Computed properties of AuCu2Sn4 (C2/m)

This crystal was built from NiCu2Sn4 (C2/m) by replacing Ni by Ag, then replacing Ag by Au.

r2SCAN: meta-GGA DFT (our DFT code), gave the structure
PBEsol: plane-wave DFT (our DFT code), relaxed for itself
PET-OMAD-S: machine-learned potential, relaxed for itself

Computing times, on virtual CPUs of a shared AMD EPYC server
Method | k-points | One run
r2SCAN (our DFT code) | 9×9×7 | 2.7 min on 1 CPU
r2SCAN (VASP) | 9×9×7 | not given
PBEsol (our DFT code) | 9×9×7 | 87 s on 1 CPU
r2SCAN+SOC (our DFT code) | 9×9×7 | 1.7 min on 4 CPUs
HSE06 (our DFT code) | 7×7×6 | 50 s on 8 CPUs
HISS (our DFT code) | 7×7×6 | 54 s on 8 CPUs
PET-OMAD-S | n/a | under 1 s on 1 CPU
One run is the wall time to compute the 7-atom cell from scratch, at fixed geometry with those k-points, plus any analysis of its bands, orbitals and charges, which differs between methods.

The density of states is a broadened average over interpolated bands, and can be 20% or more from the value at the Fermi level itself.

The crystal is monoclinic (C2/m). Its primitive cell in POSCAR format:
AuCu2Sn4
1.0
6.4564 -2.1504 -0.0095
6.4564 2.1504 -0.0095
-1.546 0 5.2919
Au Cu Sn
1 2 4
Direct
0 0 0
0.2194 0.2194 0.3531
0.7806 0.7806 0.6469
0.181 0.181 0.823
0.819 0.819 0.177
0.4282 0.4282 0.6672
0.5718 0.5718 0.3328

Property | Method and value
Formation energy (eV/atom) | r2SCAN gives 0.019, PBEsol gives −0.078, PET-OMAD-S gives −0.086
Volume per atom (Å³) | r2SCAN gives 20.98, PBEsol gives 20.55, PET-OMAD-S gives 20.43
Bulk modulus (GPa) | PBEsol gives 83, PET-OMAD-S gives 76
Density of states at E_F (states/eV per atom) | r2SCAN gives 0.36, PBEsol gives 0.37
Shear modulus (GPa) | PBEsol gives 24, PET-OMAD-S gives 22
Debye temperature from elasticity (K) | PBEsol gives 199, PET-OMAD-S gives 191
Highest phonon at Γ (cm⁻¹) | PBEsol gives 160, PET-OMAD-S gives 162

It has no band gap in r2SCAN. It has none in HSE06 or HISS either.

At 0 K, PBEsol finds no imaginary vibration at the zone centre.